Relaxed structures: RhPt4Pd7

The amount of Au in RhPt4Pd7 was varied, by putting it in place of one Pt atom (site 2 of 2) in cells of 36 and 12 atoms. In each cell the atoms and the lattice relaxed.

RhPt4Pd7 (P-3m1), relaxed in PBEsol (our DFT code):
{"group": "P-3m1", "cell": {"a": 2.739, "c": 26.961}, "sites": [["Pd", "1b", 0, 0, 0.5], ["Pd", "2c", 0, 0, 0.249], ["Pd", "2d", "1/3", "2/3", 0.0804], ["Pd", "2d", "1/3", "2/3", 0.3319], ["Pt", "2d", "1/3", "2/3", 0.584], ["Pt", "2d", "1/3", "2/3", 0.8354], ["Rh", "1a", 0, 0, 0]]}

RhPt4Pd7 (P-3m1), relaxed in vdW-DF3-opt1 (Quantum ESPRESSO):
{"group": "P-3m1", "cell": {"a": 2.752, "c": 27.12}, "sites": [["Pd", "1b", 0, 0, 0.5], ["Pd", "2c", 0, 0, 0.2489], ["Pd", "2d", "1/3", "2/3", 0.0804], ["Pd", "2d", "1/3", "2/3", 0.3319], ["Pt", "2d", "1/3", "2/3", 0.584], ["Pt", "2d", "1/3", "2/3", 0.8354], ["Rh", "1a", 0, 0, 0]]}

RhPt4Pd7 (P-3m1), relaxed in HSE06 (our DFT code):
{"group": "P-3m1", "cell": {"a": 2.749, "c": 27.138}, "sites": [["Pd", "1b", 0, 0, 0.5], ["Pd", "2c", 0, 0, 0.2483], ["Pd", "2d", "1/3", "2/3", 0.0792], ["Pd", "2d", "1/3", "2/3", 0.3318], ["Pt", "2d", "1/3", "2/3", 0.584], ["Pt", "2d", "1/3", "2/3", 0.8363], ["Rh", "1a", 0, 0, 0]]}

Au substituting for Pt (site 2 of 2) in RhPt4Pd7 (P-3m1), 8.33% Au, relaxed in r2SCAN (our DFT code) (doubtful: differences from other cells or methods may come from unequal k-meshes, smearings or other settings):
{"group": "P31m", "cell": {"a": 4.785, "c": 27.194}, "sites": [["Au", "1a", 0, 0, 0.8354], ["Pd", "1a", 0, 0, 0.0811], ["Pd", "1a", 0, 0, 0.3318], ["Pd", "2b", "1/3", "2/3", 0.0808], ["Pd", "2b", "1/3", "2/3", 0.3318], ["Pd", "3c", 0, 0.3329, 0.6674], ["Pd", "3c", 0, 0.3355, 0.9206], ["Pd", "3c", 0, 0.6647, 0.7503], ["Pd", "3c", 0, 0.6666, 0.249], ["Pd", "3c", 0, 0.6668, 0.4996], ["Pt", "1a", 0, 0, 0.5834], ["Pt", "2b", "1/3", "2/3", 0.5833], ["Pt", "2b", "1/3", "2/3", 0.8355], ["Pt", "3c", 0, 0.3333, 0.4158], ["Pt", "3c", 0, 0.3334, 0.1648], ["Rh", "3c", 0, 0.6702, 0.001]]}

Au substituting for Pt (site 2 of 2) in RhPt4Pd7 (P-3m1), 8.33% Au, relaxed in PBEsol (our DFT code) (doubtful: differences from other cells or methods may come from unequal k-meshes, smearings or other settings):
{"group": "P31m", "cell": {"a": 4.754, "c": 26.954}, "sites": [["Au", "1a", 0, 0, 0.8352], ["Pd", "1a", 0, 0, 0.0812], ["Pd", "1a", 0, 0, 0.3319], ["Pd", "2b", "1/3", "2/3", 0.081], ["Pd", "2b", "1/3", "2/3", 0.3319], ["Pd", "3c", 0, 0.3329, 0.6673], ["Pd", "3c", 0, 0.3355, 0.9204], ["Pd", "3c", 0, 0.6648, 0.7502], ["Pd", "3c", 0, 0.6666, 0.2491], ["Pd", "3c", 0, 0.6668, 0.4996], ["Pt", "1a", 0, 0, 0.5834], ["Pt", "2b", "1/3", "2/3", 0.5833], ["Pt", "2b", "1/3", "2/3", 0.8353], ["Pt", "3c", 0, 0.3333, 0.165], ["Pt", "3c", 0, 0.3333, 0.4159], ["Rh", "3c", 0, 0.6693, 0.0009]]}

Au substituting for Pt (site 2 of 2) in RhPt4Pd7 (P-3m1), 8.33% Au, relaxed in HSE06 (our DFT code) (doubtful: differences from other cells or methods may come from unequal k-meshes, smearings or other settings):
{"group": "P31m", "cell": {"a": 4.778, "c": 27.106}, "sites": [["Au", "1a", 0, 0, 0.1639], ["Pd", "1a", 0, 0, 0.6684], ["Pd", "1a", 0, 0, 0.92], ["Pd", "2b", "1/3", "2/3", 0.6684], ["Pd", "2b", "1/3", "2/3", 0.92], ["Pd", "3c", 0, 0.3331, 0.5004], ["Pd", "3c", 0, 0.3335, 0.7517], ["Pd", "3c", 0, 0.335, 0.249], ["Pd", "3c", 0, 0.6651, 0.0785], ["Pd", "3c", 0, 0.6671, 0.3325], ["Pt", "1a", 0, 0, 0.4165], ["Pt", "2b", "1/3", "2/3", 0.1638], ["Pt", "2b", "1/3", "2/3", 0.4166], ["Pt", "3c", 0, 0.6668, 0.5843], ["Pt", "3c", 0, 0.6669, 0.836], ["Rh", "3c", 0, 0.3316, 0.999]]}

Au substituting for Pt (site 2 of 2) in RhPt4Pd7 (P-3m1), 25% Au, relaxed in r2SCAN (our DFT code):
12
Lattice="2.7674 0 0 -1.3837 2.3966 0 0 0 27.3213" pbc="T T T"
Rh 0 0 0.08
Pd 0 1.598 2.251
Pt 1.384 0.799 4.531
Pd 0 0 6.818
Pd 0 1.598 9.065
Pt 1.384 0.799 11.348
Pd 0 0 13.623
Pt 0 1.598 15.897
Pd 1.384 0.799 18.18
Pd 0 0 20.442
Au 0 1.598 22.821
Pd 1.384 0.799 25.21

Au substituting for Pt (site 2 of 2) in RhPt4Pd7 (P-3m1), 25% Au, relaxed in PBEsol (our DFT code):
12
Lattice="2.7495 0 0 -1.3748 2.3812 0 0 0 27.0614" pbc="T T T"
Rh 0 0 0.073
Pd 0 1.587 2.231
Pt 1.375 0.794 4.491
Pd 0 0 6.755
Pd 0 1.587 8.983
Pt 1.375 0.794 11.243
Pd 0 0 13.497
Pt 0 1.587 15.75
Pd 1.375 0.794 18.009
Pd 0 0 20.248
Au 0 1.587 22.599
Pd 1.375 0.794 24.958

Au substituting for Pt (site 2 of 2) in RhPt4Pd7 (P-3m1), 25% Au, relaxed in vdW-DF3-opt1 (Quantum ESPRESSO):
12
Lattice="2.7628 0 0 -1.3814 2.3927 0 0 0 27.2155" pbc="T T T"
Rh 0 0 0.073
Pd 0 1.595 2.244
Pt 1.381 0.798 4.516
Pd 0 0 6.793
Pd 0 1.595 9.034
Pt 1.381 0.798 11.307
Pd 0 0 13.574
Pt 0 1.595 15.84
Pd 1.381 0.798 18.112
Pd 0 0 20.365
Au 0 1.595 22.728
Pd 1.381 0.798 25.1

Au substituting for Pt (site 2 of 2) in RhPt4Pd7 (P-3m1), 25% Au, relaxed in HSE06 (our DFT code):
12
Lattice="2.7654 0 0 -1.3827 2.3949 0 0 0 27.2069" pbc="T T T"
Rh 0 0 0.087
Pd 0 1.597 2.22
Pt 1.383 0.798 4.495
Pd 0 0 6.768
Pd 0 1.597 9.023
Pt 1.383 0.798 11.294
Pd 0 0 13.561
Pt 0 1.597 15.828
Pd 1.383 0.798 18.106
Pd 0 0 20.377
Au 0 1.597 22.743
Pd 1.383 0.798 25.136
